Relaxed structures: Sc4MoAl3

In Sc4MoAl3, every Sc atom was replaced by Ti, Y or Zr. Each began in the structure of Sc4MoAl3, and the atoms and the lattice relaxed within its symmetry.

Sc4MoAl3 (I4/mmm), relaxed in OFR2 (VASP):
{"group": "I4/mmm", "cell": {"a": 4.745, "c": 13.351}, "sites": [["Al", "2b", 0, 0, 0.5], ["Al", "4e", 0, 0, 0.2441], ["Mo", "2a", 0, 0, 0], ["Sc", "8g", 0, 0.5, 0.1203]]}

Ti4MoAl3 (I4/mmm), relaxed in OFR2 (VASP):
{"group": "I4/mmm", "cell": {"a": 4.386, "c": 13.087}, "sites": [["Al", "2b", 0, 0, 0.5], ["Al", "4e", 0, 0, 0.2452], ["Mo", "2a", 0, 0, 0], ["Ti", "8g", 0, 0.5, 0.1215]]}

Y4MoAl3 (I4/mmm), relaxed in PBEsol (our DFT code):
{"group": "I4/mmm", "cell": {"a": 5.022, "c": 14.165}, "sites": [["Al", "2b", 0, 0, 0.5], ["Al", "4e", 0, 0, 0.2452], ["Mo", "2a", 0, 0, 0], ["Y", "8g", 0, 0.5, 0.1206]]}

Y4MoAl3 (I4/mmm), relaxed in OFR2 (VASP):
{"group": "I4/mmm", "cell": {"a": 5.041, "c": 14.219}, "sites": [["Al", "2b", 0, 0, 0.5], ["Al", "4e", 0, 0, 0.2451], ["Mo", "2a", 0, 0, 0], ["Y", "8g", 0, 0.5, 0.1208]]}

Zr4MoAl3 (I4/mmm), relaxed in PBEsol (our DFT code) (doubtful: it relaxed to a cell whose proportions differ from the given one's by over 8%):
{"group": "I4/mmm", "cell": {"a": 4.435, "c": 15.151}, "sites": [["Al", "2b", 0, 0, 0.5], ["Al", "4e", 0, 0, 0.2482], ["Mo", "2a", 0, 0, 0], ["Zr", "8g", 0, 0.5, 0.1205]]}

Zr4MoAl3 (I4/mmm), relaxed in OFR2 (VASP):
{"group": "I4/mmm", "cell": {"a": 4.517, "c": 14.734}, "sites": [["Al", "2b", 0, 0, 0.5], ["Al", "4e", 0, 0, 0.2472], ["Mo", "2a", 0, 0, 0], ["Zr", "8g", 0, 0.5, 0.1208]]}

Y4MoAl3 (I4/mmm), held on the lattice of Sc4MoAl3, relaxed in r2SCAN (our DFT code):
{"group": "I4/mmm", "cell": {"a": 4.768, "c": 13.428}, "sites": [["Al", "2b", 0, 0, 0.5], ["Al", "4e", 0, 0, 0.247], ["Mo", "2a", 0, 0, 0], ["Y", "8g", 0, 0.5, 0.123]]}

Y4MoAl3 (I4/mmm), held on the lattice of Sc4MoAl3, relaxed in PBEsol (our DFT code):
{"group": "I4/mmm", "cell": {"a": 4.726, "c": 13.31}, "sites": [["Al", "2b", 0, 0, 0.5], ["Al", "4e", 0, 0, 0.2472], ["Mo", "2a", 0, 0, 0], ["Y", "8g", 0, 0.5, 0.1231]]}

Y4MoAl3 (I4/mmm), held on the lattice of Sc4MoAl3, relaxed in OFR2 (VASP):
{"group": "I4/mmm", "cell": {"a": 4.745, "c": 13.351}, "sites": [["Al", "2b", 0, 0, 0.5], ["Al", "4e", 0, 0, 0.2469], ["Mo", "2a", 0, 0, 0], ["Y", "8g", 0, 0.5, 0.1231]]}
